Relaxed structures: Mg2Y2Cu

Films of Mg2Y2Cu with (100) faces were cut to different thicknesses. Each has the bulk's composition, and bare surfaces. Indices refer to the conventional cell of the ordered crystal (Ibam). The in-plane lattice was held at the bulk's, and all atoms relaxed.

Mg2Y2Cu (Ibam), relaxed in PBEsol:
{"group": "Ibam", "cell": {"a": 6.362, "b": 13.493, "c": 5.434}, "sites": [["Cu", "4b", 0, 0.5, 0.25], ["Mg", "8j", 0.1626, 0.078, 0.5], ["Y", "8j", 0.1698, 0.3258, 0.5]]}

The (100) surface of Mg2Y2Cu (Ibam), 6.4 Å film, relaxed in r2SCAN:
20
Lattice="5.5131 0 0 0 13.6407 0 0 0 18.339" pbc="T T F"
Mg 0 1.461 6.385
Mg 2.757 12.179 6.385
Y 0 4.957 6.81
Y 2.757 8.683 6.81
Mg 2.757 1.169 8.016
Mg 0 12.471 8.016
Cu 1.378 6.82 8.238
Cu 4.135 6.82 8.238
Y 2.757 4.393 8.971
Y 0 9.248 8.971
Y 0 2.428 9.368
Y 2.757 11.213 9.368
Cu 1.378 0 10.101
Cu 4.135 0 10.101
Mg 0 5.651 10.323
Mg 2.757 7.99 10.323
Y 2.757 1.863 11.53
Y 0 11.778 11.53
Mg 2.757 5.359 11.954
Mg 0 8.282 11.954

The (100) surface of Mg2Y2Cu (Ibam), 6.4 Å film, relaxed in PBEsol:
20
Lattice="5.4343 0 0 0 13.4934 0 0 0 18.339" pbc="T T F"
Mg 0 1.392 6.381
Mg 2.717 12.101 6.381
Y 0 4.834 6.842
Y 2.717 8.659 6.842
Mg 2.717 1.185 8.043
Mg 0 12.308 8.043
Cu 1.358 6.747 8.208
Cu 4.076 6.747 8.208
Y 2.717 4.36 8.988
Y 0 9.134 8.988
Y 0 2.387 9.351
Y 2.717 11.106 9.351
Cu 1.359 0 10.131
Cu 4.076 0 10.131
Mg 0 5.561 10.296
Mg 2.717 7.932 10.296
Y 2.717 1.913 11.497
Y 0 11.581 11.497
Mg 2.717 5.354 11.958
Mg 0 8.139 11.958

The (100) surface of Mg2Y2Cu (Ibam), 9.5 Å film, relaxed in r2SCAN:
30
Lattice="5.5131 0 0 0 13.6407 0 0 0 21.5198" pbc="T T F"
Y 0 5.697 6.598
Y 2.757 7.944 6.598
Mg 0 2.209 6.711
Mg 2.757 11.432 6.711
Y 2.757 4.255 8.141
Y 0 9.386 8.141
Mg 2.757 0.834 8.394
Mg 0 12.807 8.394
Cu 1.378 6.82 8.731
Cu 4.135 6.82 8.731
Y 0 2.3 9.713
Y 2.757 11.341 9.713
Mg 0 5.351 10.327
Mg 2.757 8.29 10.327
Cu 1.378 0 10.76
Cu 4.135 0 10.76
Mg 2.757 5.351 11.193
Mg 0 8.29 11.193
Y 2.757 2.3 11.807
Y 0 11.341 11.807
Cu 1.378 6.82 12.788
Cu 4.135 6.82 12.788
Mg 0 0.834 13.125
Mg 2.757 12.807 13.125
Y 0 4.255 13.379
Y 2.757 9.386 13.379
Mg 2.757 2.209 14.808
Mg 0 11.432 14.808
Y 2.757 5.697 14.922
Y 0 7.944 14.922

The (100) surface of Mg2Y2Cu (Ibam), 9.5 Å film, relaxed in PBEsol:
30
Lattice="5.4343 0 0 0 13.4934 0 0 0 21.5198" pbc="T T F"
Y 0 5.641 6.62
Y 2.717 7.853 6.62
Mg 0 2.196 6.737
Mg 2.717 11.297 6.737
Y 2.717 4.215 8.16
Y 0 9.278 8.16
Mg 2.717 0.833 8.415
Mg 0 12.66 8.415
Cu 1.359 6.747 8.734
Cu 4.076 6.747 8.734
Y 0 2.274 9.727
Y 2.717 11.219 9.727
Mg 0 5.281 10.336
Mg 2.717 8.213 10.336
Cu 1.359 0 10.76
Cu 4.076 0 10.76
Mg 2.717 5.281 11.184
Mg 0 8.213 11.184
Y 2.717 2.274 11.793
Y 0 11.219 11.793
Cu 1.359 6.747 12.786
Cu 4.076 6.747 12.786
Mg 0 0.833 13.104
Mg 2.717 12.66 13.104
Y 0 4.215 13.36
Y 2.717 9.278 13.36
Mg 2.717 2.196 14.783
Mg 0 11.297 14.783
Y 2.717 5.641 14.9
Y 0 7.853 14.9

The (100) surface of Mg2Y2Cu (Ibam), 12.7 Å film, relaxed in r2SCAN:
40
Lattice="5.5131 0 0 0 13.6407 0 0 0 24.7005" pbc="T T F"
Mg 0 1.36 6.585
Y 0.001 4.769 6.566
Y 2.758 8.872 6.566
Mg 2.757 12.281 6.585
Cu 1.379 6.82 7.698
Cu 4.136 6.82 7.698
Mg 2.757 1.064 8.397
Mg 0 12.576 8.397
Y 2.758 4.484 8.79
Y 0.001 9.156 8.79
Y 0.001 2.4 9.592
Y 2.757 11.24 9.592
Mg 0.001 5.767 9.8
Mg 2.758 7.873 9.8
Cu 1.379 0 10.597
Cu 4.135 0 10.597
Y 2.757 2.38 11.808
Y 0 11.261 11.808
Mg 2.756 5.796 11.939
Mg 0 7.844 11.939
Mg 0 1.024 12.762
Mg 2.757 12.617 12.762
Y 0 4.44 12.893
Y 2.756 9.2 12.893
Cu 1.378 6.82 14.103
Cu 4.134 6.82 14.103
Mg 2.755 1.053 14.9
Mg 5.512 12.588 14.9
Y 2.756 4.42 15.108
Y 5.513 9.221 15.108
Y 5.512 2.336 15.91
Y 2.755 11.305 15.91
Mg 0 5.756 16.304
Mg 2.756 7.885 16.304
Cu 1.377 0 17.002
Cu 4.134 0 17.002
Y 2.755 2.052 18.135
Mg 2.756 5.46 18.115
Mg 0 8.18 18.115
Y 5.512 11.589 18.135

The (100) surface of Mg2Y2Cu (Ibam), 12.7 Å film, relaxed in PBEsol:
40
Lattice="5.4343 0 0 0 13.4934 0 0 0 24.7005" pbc="T T F"
Mg 0 1.286 6.621
Mg 2.718 12.207 6.621
Y 0.001 4.647 6.677
Y 2.718 8.846 6.677
Cu 1.36 6.747 7.73
Cu 4.077 6.747 7.73
Mg 2.718 1.101 8.423
Mg 0.001 12.392 8.423
Y 2.718 4.443 8.845
Y 0.001 9.05 8.845
Y 0.001 2.385 9.614
Y 2.718 11.108 9.614
Mg 0.001 5.699 9.849
Mg 2.718 7.795 9.849
Cu 1.359 0 10.588
Cu 4.076 0 10.588
Y 2.717 2.36 11.779
Y 0 11.133 11.779
Mg 2.717 5.728 11.959
Mg 0 7.765 11.959
Mg 0 1.018 12.741
Mg 2.717 12.475 12.741
Y 0 4.387 12.921
Y 2.717 9.107 12.921
Cu 1.358 6.747 14.113
Cu 4.075 6.747 14.113
Mg 2.716 1.048 14.852
Mg 5.433 12.446 14.852
Y 2.716 4.361 15.086
Y 5.434 9.132 15.086
Y 5.433 2.304 15.856
Y 2.716 11.19 15.856
Mg 5.434 5.645 16.278
Mg 2.717 7.848 16.278
Cu 1.357 0 16.971
Cu 4.074 0 16.971
Y 2.716 2.1 18.023
Y 5.433 11.394 18.023
Mg 2.717 5.461 18.08
Mg 0 8.033 18.08
